Relaxed structures: GaAl4N2As3

In GaAl4N2As3, every Ga atom was replaced by B or In. Each began in the structure of GaAl4N2As3, and the atoms and the lattice relaxed within its symmetry.

GaAl4N2As3 (I-4m2), relaxed in rVV10 (VASP):
{"group": "I-4m2", "cell": {"a": 3.707, "c": 25.704}, "sites": [["Al", "4e", 0, 0, 0.1208], ["Al", "4e", 0, 0, 0.3098], ["As", "2c", 0, 0.5, 0.25], ["As", "4f", 0, 0.5, 0.0602], ["Ga", "2b", 0, 0, 0.5], ["N", "4f", 0, 0.5, 0.655]]}

GaAl4N2As3 (I-4m2), relaxed in LAK (VASP):
{"group": "I-4m2", "cell": {"a": 3.688, "c": 25.434}, "sites": [["Al", "4e", 0, 0, 0.1205], ["Al", "4e", 0, 0, 0.3099], ["As", "2c", 0, 0.5, 0.25], ["As", "4f", 0, 0.5, 0.0603], ["Ga", "2b", 0, 0, 0.5], ["N", "4f", 0, 0.5, 0.655]]}

BAl4N2As3 (I-4m2), relaxed in PBEsol (our DFT code):
{"group": "I-4m2", "cell": {"a": 3.466, "c": 25.267}, "sites": [["Al", "4e", 0, 0, 0.1128], ["Al", "4e", 0, 0, 0.3141], ["As", "2c", 0, 0.5, 0.25], ["As", "4f", 0, 0.5, 0.0458], ["B", "2b", 0, 0, 0.5], ["N", "4f", 0, 0.5, 0.6485]]}

BAl4N2As3 (I-4m2), relaxed in rVV10 (VASP):
{"group": "I-4m2", "cell": {"a": 3.529, "c": 25.494}, "sites": [["Al", "4e", 0, 0, 0.1123], ["Al", "4e", 0, 0, 0.3133], ["As", "2c", 0, 0.5, 0.25], ["As", "4f", 0, 0.5, 0.0463], ["B", "2b", 0, 0, 0.5], ["N", "4f", 0, 0.5, 0.6486]]}

BAl4N2As3 (I-4m2), relaxed in HSE06 (our DFT code):
{"group": "I-4m2", "cell": {"a": 3.51, "c": 24.745}, "sites": [["Al", "4e", 0, 0, 0.1119], ["Al", "4e", 0, 0, 0.3132], ["As", "2c", 0, 0.5, 0.25], ["As", "4f", 0, 0.5, 0.0465], ["B", "2b", 0, 0, 0.5], ["N", "4f", 0, 0.5, 0.6486]]}

InAl4N2As3 (I-4m2), relaxed in rVV10 (VASP):
{"group": "I-4m2", "cell": {"a": 3.742, "c": 26.475}, "sites": [["Al", "4e", 0, 0, 0.126], ["Al", "4e", 0, 0, 0.3077], ["As", "2c", 0, 0.5, 0.25], ["As", "4f", 0, 0.5, 0.068], ["In", "2b", 0, 0, 0.5], ["N", "4f", 0, 0.5, 0.6588]]}

InAl4N2As3 (I-4m2), relaxed in LAK (VASP):
{"group": "I-4m2", "cell": {"a": 3.732, "c": 26.078}, "sites": [["Al", "4e", 0, 0, 0.1258], ["Al", "4e", 0, 0, 0.3079], ["As", "2c", 0, 0.5, 0.25], ["As", "4f", 0, 0.5, 0.0681], ["In", "2b", 0, 0, 0.5], ["N", "4f", 0, 0.5, 0.6588]]}

InAl4N2As3 (I-4m2), held on the lattice of GaAl4N2As3, relaxed in r2SCAN (our DFT code):
{"group": "I-4m2", "cell": {"a": 3.666, "c": 25.07}, "sites": [["Al", "4e", 0, 0, 0.1272], ["Al", "4e", 0, 0, 0.309], ["As", "2c", 0, 0.5, 0.25], ["As", "4f", 0, 0.5, 0.0684], ["In", "2b", 0, 0, 0.5], ["N", "4f", 0, 0.5, 0.6589]]}

InAl4N2As3 (I-4m2), held on the lattice of GaAl4N2As3, relaxed in PBEsol (our DFT code):
{"group": "I-4m2", "cell": {"a": 3.671, "c": 24.891}, "sites": [["Al", "4e", 0, 0, 0.1286], ["Al", "4e", 0, 0, 0.3097], ["As", "2c", 0, 0.5, 0.25], ["As", "4f", 0, 0.5, 0.0688], ["In", "2b", 0, 0, 0.5], ["N", "4f", 0, 0.5, 0.6591]]}

InAl4N2As3 (I-4m2), held on the lattice of GaAl4N2As3, relaxed in rVV10 (VASP):
{"group": "I-4m2", "cell": {"a": 3.708, "c": 25.683}, "sites": [["Al", "4e", 0, 0, 0.1272], ["Al", "4e", 0, 0, 0.3084], ["As", "2c", 0, 0.5, 0.25], ["As", "4f", 0, 0.5, 0.0685], ["In", "2b", 0, 0, 0.5], ["N", "4f", 0, 0.5, 0.659]]}

InAl4N2As3 (I-4m2), held on the lattice of GaAl4N2As3, relaxed in HSE06 (our DFT code):
{"group": "I-4m2", "cell": {"a": 3.672, "c": 24.96}, "sites": [["Al", "4e", 0, 0, 0.1276], ["Al", "4e", 0, 0, 0.3093], ["As", "2c", 0, 0.5, 0.25], ["As", "4f", 0, 0.5, 0.0685], ["In", "2b", 0, 0, 0.5], ["N", "4f", 0, 0.5, 0.6589]]}
